Relaxed structures: Ti2Pt2GeSi

One point defect at a time was put into Ti2Pt2GeSi: Si vacancy; Ge-on-Ti antisite (site 1 of 2); Ge vacancy. The perfect cell has 24 atoms. Its lattice was held, and the atoms relaxed.

A neutral Si vacancy in Ti2Pt2GeSi (R3m), 24-atom cell, relaxed in r2SCAN:
{"group": "R3m", "cell": {"a": 8.351, "c": 20.478}, "sites": [["Ge", "3a", 0, 0, 0.7508], ["Ge", "9b", 0.0042, 0.5021, 0.7494], ["Pt", "3a", 0, 0, 0.3756], ["Pt", "3a", 0, 0, 0.8768], ["Pt", "9b", 0.0013, 0.5007, 0.3732], ["Pt", "9b", 0.1721, 0.3441, 0.2092], ["Si", "9b", 0.1686, 0.3373, 0.5841], ["Ti", "3a", 0, 0, 0.4989], ["Ti", "3a", 0, 0, 0.9999], ["Ti", "9b", 0.1669, 0.3337, 0.3328], ["Ti", "9b", 0.167, 0.3341, 0.834]]}

A neutral Ge-on-Ti antisite (site 1 of 2) in Ti2Pt2GeSi (R3m), 24-atom cell, relaxed in r2SCAN:
{"group": "R3m", "cell": {"a": 8.351, "c": 20.478}, "sites": [["Ge", "3a", 0, 0, 0.7495], ["Ge", "3a", 0, 0, 0.9985], ["Ge", "9b", 0.1685, 0.337, 0.085], ["Pt", "3a", 0, 0, 0.3727], ["Pt", "3a", 0, 0, 0.8763], ["Pt", "9b", 0.0012, 0.5006, 0.8774], ["Pt", "9b", 0.1685, 0.337, 0.7058], ["Si", "3a", 0, 0, 0.2501], ["Si", "9b", 0.0028, 0.5014, 0.249], ["Ti", "3a", 0, 0, 0.5008], ["Ti", "9b", 0.0006, 0.5003, 0.9999], ["Ti", "9b", 0.1671, 0.3342, 0.8336]]}

A neutral Ge-on-Ti antisite (site 1 of 2) in Ti2Pt2GeSi (R3m), 24-atom cell, relaxed in PBEsol:
{"group": "R3m", "cell": {"a": 8.312, "c": 20.384}, "sites": [["Ge", "3a", 0, 0, 0.7495], ["Ge", "3a", 0, 0, 0.9986], ["Ge", "9b", 0.1687, 0.3373, 0.0851], ["Pt", "3a", 0, 0, 0.3726], ["Pt", "3a", 0, 0, 0.8763], ["Pt", "9b", 0.0013, 0.5007, 0.8774], ["Pt", "9b", 0.1685, 0.3369, 0.7059], ["Si", "3a", 0, 0, 0.25], ["Si", "9b", 0.0032, 0.5016, 0.2488], ["Ti", "3a", 0, 0, 0.5008], ["Ti", "9b", 0.0004, 0.5002, 0.9999], ["Ti", "9b", 0.1671, 0.3341, 0.8336]]}

A neutral Ge vacancy in Ti2Pt2GeSi (R3m), 24-atom cell, relaxed in r2SCAN:
{"group": "R3m", "cell": {"a": 8.351, "c": 20.478}, "sites": [["Ge", "9b", 0.1685, 0.337, 0.0846], ["Pt", "3a", 0, 0, 0.3721], ["Pt", "3a", 0, 0, 0.8801], ["Pt", "9b", 0.0008, 0.5004, 0.8767], ["Pt", "9b", 0.1682, 0.3363, 0.7055], ["Si", "3a", 0, 0, 0.2493], ["Si", "9b", 0.0037, 0.5018, 0.2489], ["Ti", "3a", 0, 0, 0.0016], ["Ti", "3a", 0, 0, 0.5], ["Ti", "9b", 0.0027, 0.5014, 0.5002], ["Ti", "9b", 0.1668, 0.3336, 0.3328]]}
